Orthorhombic WSnS3Te from first principles

The starting structure is that of SnS2 (Fd-3m), with 1/2 of the Sn replaced by W and 1/4 of the S replaced by Te in one ordered arrangement.

VASP relaxed the cell in r2SCAN, with PBE PAW potentials (S, Sn_d, Te, W_sv), a 450 eV cutoff, Gaussian smearing of 0.1 eV. A copy was also relaxed with PBEsol (VASP) and the machine-learned potential PET-OMAD-S.

Computing times, on virtual CPUs of a shared Intel Xeon server
Method | k-points | One run
r2SCAN (VASP) | 6×6×6 | not given
r2SCAN (GPAW) | 6×6×6 | 7.2 min on 8 CPUs
PBEsol (VASP) | 6×6×6 | not given
r2SCAN+rVV10 (VASP) | 6×6×6 | not given
MVS (VASP) | 6×6×6 | not given
PET-OMAD-S | n/a | under 1 s on 1 CPU
One run is the wall time to compute the 12-atom cell from scratch, at fixed geometry with those k-points, plus any analysis of its bands, orbitals and charges, which differs between methods.

The formation energy's elemental references include the S8 molecule. The density of states is a broadened average over interpolated bands, and can be 20% or more from the value at the Fermi level itself.

data_WSnS3Te
_symmetry_space_group_name_H-M 'Imm2'
_symmetry_Int_Tables_number 44
_cell_length_a 6.698
_cell_length_b 8.783
_cell_length_c 10.969
_cell_angle_alpha 90
_cell_angle_beta 90
_cell_angle_gamma 90
loop_
_atom_site_label
_atom_site_fract_x
_atom_site_fract_y
_atom_site_fract_z
S1 0 0.3144 0.3828
S2 0.2297 0 0.1068
S3 0 0.2088 0.8703
Sn1 0 0.2778 0.6119
Te1 0.2854 0 0.6315
W1 0.2121 0 0.8968

Property | r2SCAN | PBEsol | PET-OMAD-S
Formation energy (eV/atom) | −0.417 | −0.386 | −0.401
Volume per atom (Å³) | 26.89 | 25.46 | 25.20
Bulk modulus (GPa) | n/a | n/a | 26
Density of states within 0.4 eV of E_F (states/eV per atom) | 0.33 | 0.38 | n/a

It has no band gap in r2SCAN, and the states at the Fermi level are mainly W d, Te p and S p.

At 0 K, PET-OMAD-S finds no imaginary vibration at the zone centre.